Magnetic moments of K2Bi2Fe2O7 (P-3m1)

The starting structure is that of K2Sb2Al2O7 (P-3m1), with Al replaced by Fe, and Sb replaced by Bi.

Method
VASP relaxed the atoms and the lattice in PBE+U, with PBE PAW potentials (O, K_sv, Fe_pv, Bi), a 520 eV cutoff, Gaussian smearing of 0.05 eV, U = 5.3 eV on Fe d and 4×3×2 k-points along the computed cell's own vectors. r2SCAN was run once at that geometry, with no U, from the same starting spins. The spins are collinear and spin–orbit coupling is left out, so no moment has an orbital part. An atom's moment is the part within a sphere round it, so the atoms' moments needn't add up to the cell's. In a test, such moments on V to Ni lay typically 0.2 to 0.4 μB from measured ordered moments. In a test, a search of spin orders like the one below ended with antiparallel spins for three in four known antiferromagnets, and with parallel ones for seven in eight ferromagnets.

Computing times, on virtual CPUs of a shared server
Method | k-points | Work | Runs | Total CPU time
PBE+U (VASP) | 4×3×2 | 1 cell of 26 atoms, relaxed | 8 | 4.1 h
r2SCAN (VASP) | 4×3×2 | 1 cell of 26 atoms, fixed geometry | 1 | 61 min
A total includes any relaxation, mostly from another method's geometry, and further runs for band edges, spin states, other properties or references, whose cells and meshes can differ.

A machine-learned potential finds that the relaxed structure, once disturbed, distorts and gains about 16 meV per atom or more. The PBE+U formation energy is against the pure elements, each relaxed by the same method but with no U on Fe. It includes the fitted corrections of Wang et al. (2021) that the Materials Project uses: −0.687 eV for each O and −2.256 eV for each Fe. In a test on known compounds, such values lay typically 0.05 eV per atom from measured enthalpies, and over 0.18 in one case of ten. It doesn't show whether the crystal is stable against other compounds.

Structure
The crystal is trigonal (P-3m1). Its 26-atom cell in fractional coordinates:
a, b, c = 6.034, 8.446, 10.452 Å; α, β, γ = 90°, 90°, 90°
O 0.5 0.7012 0.6704
O 0 0.2988 0.8296
O 0.2445 0.2988 0.5852
O 0.7445 0.7012 0.9148
O 0 0 0
O 0.2555 0.7012 0.9148
O 0.7555 0.2988 0.5852
O 0 0.7012 0.1704
O 0.5 0.2988 0.3296
O 0.7445 0.2988 0.0852
O 0.2445 0.7012 0.4148
O 0.5 0 0.5
O 0.7555 0.7012 0.4148
O 0.2555 0.2988 0.0852
K 0 0.5811 0.6667
K 0.5 0.4189 0.8333
K 0.5 0.5811 0.1667
K 0 0.4189 0.3333
Fe 0 0.7803 0
Fe 0 0.2197 0
Fe 0.5 0.7803 0.5
Fe 0.5 0.2197 0.5
Bi 0 0.1561 0.6667
Bi 0.5 0.8439 0.8333
Bi 0.5 0.1561 0.1667
Bi 0 0.8439 0.3333

Spin moments in μB, in the same order of atoms:
PBE+U: −0.10 −0.10 0.11 0.11 0.00 0.11 0.11 0.10 0.10 −0.11 −0.11 0.00 −0.11 −0.11 0.00 0.00 0.00 0.00 4.18 −4.18 −4.18 4.18 0.02 0.02 −0.02 −0.02
r2SCAN: −0.14 −0.14 0.15 0.15 0.00 0.15 0.15 0.14 0.14 −0.15 −0.15 0.00 −0.15 −0.15 0.00 0.00 0.00 0.00 3.95 −3.95 −3.95 3.95 0.02 0.02 −0.02 −0.02

Results
Net spin moment of the 26-atom cell: PBE+U gives 0.00 μB, r2SCAN gives 0.00 μB
Formation energy: PBE+U gives −1.715 eV/atom
Volume: PBE+U gives 20.49 Å³ per atom

In PBE+U the state given has antiparallel spins that cancel, and a gap at the computed k-points. Its spins started with sizes of 5 μB on Fe. The cell was doubled to hold this order. The crystal was first relaxed from a start with parallel spins, and two other patterns of signs were then tried at that geometry. The lower lay 103 meV per atom of Fe below the first state, so it was relaxed in its turn and is the one given. The first had parallel spins, with a net moment of 20.00 μB for this cell. An order that wasn't tried may lie lower. The relaxation kept the symmetry of the atoms and their starting spins. Any distortions of under 0.02 Å were then averaged out.